Relaxed structures: La2FeCoO6

In La2FeCoO6, every Co atom was replaced by Mn, Ni or Rh. Each began in the structure of La2FeCoO6, and the atoms and the lattice relaxed within its symmetry.

La2FeCoO6 (R-3), spin-polarized, relaxed in SOGGA (VASP):
{"group": "R-3", "cell": {"a": 5.427, "c": 13.016}, "sites": [["Co", "3a", 0, 0, 0], ["Fe", "3b", 0, 0, 0.5], ["La", "6c", 0, 0, 0.2492], ["O", "18f", 0.0062, 0.5555, 0.7489]]}

La2MnFeO6 (R-3), spin-polarized, unstable to distortion according to a learned potential, relaxed in r2SCAN (VASP):
{"group": "R-3", "cell": {"a": 5.574, "c": 13.115}, "sites": [["Fe", "3b", 0, 0, 0.5], ["La", "6c", 0, 0, 0.2508], ["Mn", "3a", 0, 0, 0], ["O", "18f", 0.0126, 0.5688, 0.7492]]}

La2MnFeO6 (R-3), spin-polarized, unstable to distortion according to a learned potential, relaxed in PBEsol (VASP):
{"group": "R-3", "cell": {"a": 5.488, "c": 13.141}, "sites": [["Fe", "3b", 0, 0, 0.5], ["La", "6c", 0, 0, 0.2498], ["Mn", "3a", 0, 0, 0], ["O", "18f", 0.0081, 0.5611, 0.7488]]}

La2FeRhO6 (R-3), spin-polarized, relaxed in PBEsol (VASP):
{"group": "R-3", "cell": {"a": 5.62, "c": 13.106}, "sites": [["Fe", "3b", 0, 0, 0.5], ["La", "6c", 0, 0, 0.2491], ["O", "18f", 0.0041, 0.425, 0.25], ["Rh", "3a", 0, 0, 0]]}

La2FeRhO6 (R-3), spin-polarized, relaxed in SOGGA (VASP):
{"group": "R-3", "cell": {"a": 5.606, "c": 13.064}, "sites": [["Fe", "3b", 0, 0, 0.5], ["La", "6c", 0, 0, 0.2491], ["O", "18f", 0.0041, 0.4257, 0.2501], ["Rh", "3a", 0, 0, 0]]}
